In2GaYN4 (I-4)

This crystal was derived from In2GaAlN4 (I-4; itself made from InAlN2 by substitution) by replacing Al by Y.

The geometry is from PBEsol (VASP, 520 eV cutoff) under symmetry constraints. Single-point runs followed with the hybrid HSE06@PBE (GPAW) and mBJ (VASP). Values from the machine-learned potential SevenNet-l3i5 follow a separate relaxation.

Computing times, on virtual CPUs of a shared server
Method | k-points | One run
PBEsol (VASP) | 7×7×7 | not given
mBJ (VASP) | 7×7×7 | not given
HSE06@PBE (GPAW) | 4×4×4 | 5.2 min on 4 CPUs
SevenNet-l3i5 | n/a | under 1 s on 1 CPU
One run is the wall time to compute the 8-atom cell from scratch, at fixed geometry with those k-points, plus any analysis of its bands, orbitals and charges, which differs between methods.

In PBEsol, the valence edge lies off the points of symmetry and was only roughly located, which at times puts the hole mass 10% or more off.

data_In2GaYN4
_symmetry_space_group_name_H-M 'I-4'
_symmetry_Int_Tables_number 82
_cell_length_a 4.914
_cell_length_b 4.914
_cell_length_c 9.868
_cell_angle_alpha 90
_cell_angle_beta 90
_cell_angle_gamma 90
loop_
_atom_site_label
_atom_site_fract_x
_atom_site_fract_y
_atom_site_fract_z
N1 0.2375 0.2257 0.1152
Y1 0 0.5 0.25
Ga1 0 0 0
In1 0.5 0 0.25
In2 0 0 0.5

Y has 4 N at 2.22 Å; In has 4 N at 2.16 to 2.18 Å; Ga has 4 N at 1.97 Å.

Property | Method and value
Band gap (eV) | PBEsol gives 1.00, HSE06@PBE gives 2.06, mBJ gives 2.14
Formation energy (eV/atom) | PBEsol gives −0.506, SevenNet-l3i5 gives −0.412
Volume per atom (Å³) | PBEsol gives 14.90, SevenNet-l3i5 gives 15.45
Bulk modulus (GPa) | SevenNet-l3i5 gives 137
Harmonic-mean electron mass (m_e) | PBEsol gives 0.220, mBJ gives 0.304
Harmonic-mean hole mass (m_e) | PBEsol gives 2.55, mBJ gives 2.82

In PBEsol the gap is indirect; the valence edge is mainly N p. The tight-binding model GFN1-xTB has no result, as its cell changes shape by over a third as it relaxes.

At 0 K, SevenNet-l3i5 finds no imaginary vibration in a supercell of 64 atoms.